Crystal record: Cr2Pt9Cu (I4/mmm)

Cr2Pt9Cu was modelled from Cr2Pt9Cu (P4/mmm) by rearranging the Cr and Cu atoms into a pattern of space group I4/mmm.

VASP relaxed the cell in PBEsol, with PBE PAW potentials (Cr_pv, Cu, Pt), a 500 eV cutoff, Gaussian smearing of 0.1 eV. That geometry also served for r2SCAN (VASP). A copy was also relaxed with the machine-learned potential MACE-MPA-0.

Computing times, on virtual CPUs of a shared Intel Xeon server
Method | k-points | One run
PBEsol (VASP) | 6×6×6 | 6.9 min on 16 CPUs
r2SCAN (VASP) | 6×6×6 | 26 min on 16 CPUs
MACE-MPA-0 | n/a | under 1 s on 1 CPU
One run is the wall time to compute the 24-atom cell from scratch, at fixed geometry with those k-points, plus any analysis of its bands, orbitals and charges, which differs between methods.

Bulk Cr2Pt9Cu (I4/mmm order with 67% unlike pairs) was computed with parallel spins. At its relaxed geometry under PBEsol, one antiparallel start ends about 75 meV per magnetic atom higher, and no other order was tried. The k-mesh alone can make changes of about 3% in the density of states, so its trend here is hardly resolved.

data_Cr2Pt9Cu
_symmetry_space_group_name_H-M 'I4/mmm'
_symmetry_Int_Tables_number 139
_cell_length_a 5.447
_cell_length_b 5.447
_cell_length_c 23.079
_cell_angle_alpha 90
_cell_angle_beta 90
_cell_angle_gamma 90
loop_
_atom_site_label
_atom_site_fract_x
_atom_site_fract_y
_atom_site_fract_z
Cr1 0 0 0
Cr2 0 0 0.5
Cr3 0 0 0.1674
Cu1 0 0 0.3334
Pt1 0 0.5 0.1667
Pt2 0.2489 0.2489 0.083
Pt3 0 0.5 0
Pt4 0.25 0.25 0.25

At 0 K, MACE-MPA-0 finds no imaginary vibration at the zone centre.

Method | Formation energy (eV/atom) | Spin moment per atom (μB) | Volume per atom (Å³) | Bulk modulus (GPa)
PBEsol | −0.197 | 0.36 | 14.26 | n/a
MACE-MPA-0 | −0.211 | n/a | 14.97 | 237
r2SCAN | n/a | 0.45 | n/a | n/a

It has no band gap in PBEsol, and the states at the Fermi level are mainly Pt d and Cr d.